Crystal record: LiLaNb2O6 (P4/mmm)

LiLaNb2O6 was built from NaLaHf2O6 (P4/mmm; itself made from SrTiO3 by substitution) by replacing Na by Li, then replacing Hf by Ti, then replacing Ti by Nb.

The geometry is from r2SCAN (VASP, 520 eV cutoff) under symmetry constraints. Values from the machine-learned potential SevenNet-l3i5 follow a separate relaxation.

Computing times, on virtual CPUs of a shared Intel Xeon server
Method | k-points | One run
r2SCAN (VASP) | 9×9×4 | 3.2 min on 4 CPUs
r2SCAN+rVV10 (VASP) | 9×9×4 | 10 min on 1 CPU
SevenNet-l3i5 | n/a | 1.3 s on 1 CPU
One run is the wall time to compute the 10-atom cell from scratch, at fixed geometry with those k-points, plus any analysis of its bands, orbitals and charges, which differs between methods.

A machine-learned potential finds that this structure, once disturbed, distorts and gains at least 69 meV per atom. The density of states is a broadened average over interpolated bands, and can be 20% or more from the value at the Fermi level itself.

The crystal is tetragonal (P4/mmm). Its primitive cell in POSCAR format:
LiLaNb2O6
1.0
4.0159 0 0
0 4.0159 0
0 0 7.9726
O Li La Nb
6 1 1 2
Direct
0 0.5 0.2651
0.5 0 0.2651
0.5 0.5 0
0 0.5 0.7349
0.5 0 0.7349
0.5 0.5 0.5
0 0 0
0 0 0.5
0.5 0.5 0.246
0.5 0.5 0.754

Property | Method and value
Formation energy (eV/atom) | r2SCAN gives −2.941, SevenNet-l3i5 gives −2.593
Volume per atom (Å³) | r2SCAN gives 12.86, SevenNet-l3i5 gives 13.37
Bulk modulus (GPa) | SevenNet-l3i5 gives 173
Density of states at E_F (states/eV per atom) | r2SCAN gives 0.29

It has no band gap in r2SCAN, and the states at the Fermi level are mainly Nb d.

At 0 K, SevenNet-l3i5 finds it unstable, with imaginary vibration at the zone centre (down to 181i cm⁻¹).